Monoclinic Zr3Si2GeN8 from first principles

This crystal was derived from Zr3Ge3N8 (C2; itself made from Ge3N4 by substitution) by replacing 66.7% of the Ge by Si in an ordered pattern.

PBE: plane-wave DFT (GPAW), gave the structure
PBE0@PBE: hybrid DFT (GPAW), at the PBE geometry
PET-OMat-S+D3(BJ): machine-learned potential, relaxed for itself

Computing times, on virtual CPUs of a shared server
Method | k-points | One run
PBE (GPAW) | 5×5×5 | 3.1 min on 8 CPUs
PBE0@PBE (GPAW) | 3×3×3 | 5 min on 4 CPUs
PET-OMat-S+D3(BJ) | n/a | under 1 s on 1 CPU
One run is the wall time to compute the 14-atom cell from scratch, at fixed geometry with those k-points, plus any analysis of its bands, orbitals and charges, which differs between methods.

The crystal is monoclinic (C2). Its primitive cell in POSCAR format:
Zr3Si2GeN8
1.0
0.0726 -3.7247 -4.7632
0.0726 3.7247 -4.7632
4.8133 0 4.6915
N Ge Si Zr
8 1 2 3
Direct
0.7017 0.7964 0.2504
0.3012 0.7759 0.7533
0.2566 0.1624 0.2014
0.8376 0.7434 0.7986
0.7546 0.3117 0.7955
0.2241 0.6988 0.2467
0.6883 0.2454 0.2045
0.2036 0.2983 0.7496
0.5813 0.4187 0
0.0129 0.5109 0.8996
0.4891 0.9871 0.1004
0.9402 0.9392 0.6893
0.4481 0.5519 0.5
0.0608 0.0598 0.3107

Zr has 4 N at 2.02 to 2.18 Å; Si has 4 N at 1.72 to 1.79 Å; Ge has 4 N at 1.92 to 1.97 Å.

At 0 K, PET-OMat-S+D3(BJ) finds it unstable against strain.

Property | Method and value
Band gap (eV) | PBE gives 1.67, PBE0@PBE gives 3.62
Formation energy (eV/atom) | PBE gives −0.978, PET-OMat-S+D3(BJ) gives −1.171
Volume per atom (Å³) | PBE gives 12.38, PET-OMat-S+D3(BJ) gives 12.13
Harmonic-mean electron mass (m_e) | PBE gives 0.709

In PBE the gap is indirect; the valence edge is mainly N p; the conduction edge is mainly Zr d.